Relaxed structures: BP

Biaxial strain was applied to BP in the (0001) plane. Positive strain is tensile. The atoms and the rest of the lattice relaxed, so that the only stress is the imposed one.

BP (P63mc), -1% biaxial strain in the (0001) plane, relaxed in r2SCAN (VASP):
{"group": "P6_3mc", "cell": {"a": 3.156, "c": 5.295}, "sites": [["B", "2b", "1/3", "2/3", 0.0005], ["P", "2b", "1/3", "2/3", 0.3737]]}

BP (P63mc), -1% biaxial strain in the (0001) plane, relaxed in LDA (GPAW):
{"group": "P6_3mc", "cell": {"a": 3.129, "c": 5.251}, "sites": [["B", "2b", "1/3", "2/3", 0.0006], ["P", "2b", "1/3", "2/3", 0.3736]]}

BP (P63mc), -2% biaxial strain in the (0001) plane, relaxed in r2SCAN (VASP):
{"group": "P6_3mc", "cell": {"a": 3.124, "c": 5.3}, "sites": [["B", "2b", "1/3", "2/3", 0.001], ["P", "2b", "1/3", "2/3", 0.3732]]}

BP (P63mc), -2% biaxial strain in the (0001) plane, relaxed in PBEsol (Quantum ESPRESSO):
{"group": "P6_3mc", "cell": {"a": 3.116, "c": 5.289}, "sites": [["B", "2b", "1/3", "2/3", 0.0012], ["P", "2b", "1/3", "2/3", 0.373]]}

BP (P63mc), -2% biaxial strain in the (0001) plane, relaxed in LDA (GPAW):
{"group": "P6_3mc", "cell": {"a": 3.097, "c": 5.259}, "sites": [["B", "2b", "1/3", "2/3", 0.0013], ["P", "2b", "1/3", "2/3", 0.3729]]}

BP (P63mc), -3% biaxial strain in the (0001) plane, relaxed in r2SCAN (VASP):
{"group": "P6_3mc", "cell": {"a": 3.092, "c": 5.306}, "sites": [["B", "2b", "1/3", "2/3", 0.0015], ["P", "2b", "1/3", "2/3", 0.3727]]}

BP (P63mc), -3% biaxial strain in the (0001) plane, relaxed in PBEsol (Quantum ESPRESSO):
{"group": "P6_3mc", "cell": {"a": 3.084, "c": 5.297}, "sites": [["B", "2b", "1/3", "2/3", 0.0019], ["P", "2b", "1/3", "2/3", 0.3723]]}

BP (P63mc), -3% biaxial strain in the (0001) plane, relaxed in LDA (GPAW):
{"group": "P6_3mc", "cell": {"a": 3.065, "c": 5.267}, "sites": [["B", "2b", "1/3", "2/3", 0.0019], ["P", "2b", "1/3", "2/3", 0.3723]]}

BP (P63mc), -3% biaxial strain in the (0001) plane, other dimensions held, relaxed in r2SCAN (VASP):
{"group": "P6_3mc", "cell": {"a": 3.092, "c": 5.29}, "sites": [["B", "2b", "1/3", "2/3", 0.0014], ["P", "2b", "1/3", "2/3", 0.3728]]}

BP (P63mc), -3% biaxial strain in the (0001) plane, other dimensions held, relaxed in PBEsol (Quantum ESPRESSO):
{"group": "P6_3mc", "cell": {"a": 3.084, "c": 5.275}, "sites": [["B", "2b", "1/3", "2/3", 0.0017], ["P", "2b", "1/3", "2/3", 0.3725]]}

BP (P63mc), -3% biaxial strain in the (0001) plane, other dimensions held, relaxed in LDA (GPAW):
{"group": "P6_3mc", "cell": {"a": 3.065, "c": 5.244}, "sites": [["B", "2b", "1/3", "2/3", 0.0018], ["P", "2b", "1/3", "2/3", 0.3724]]}
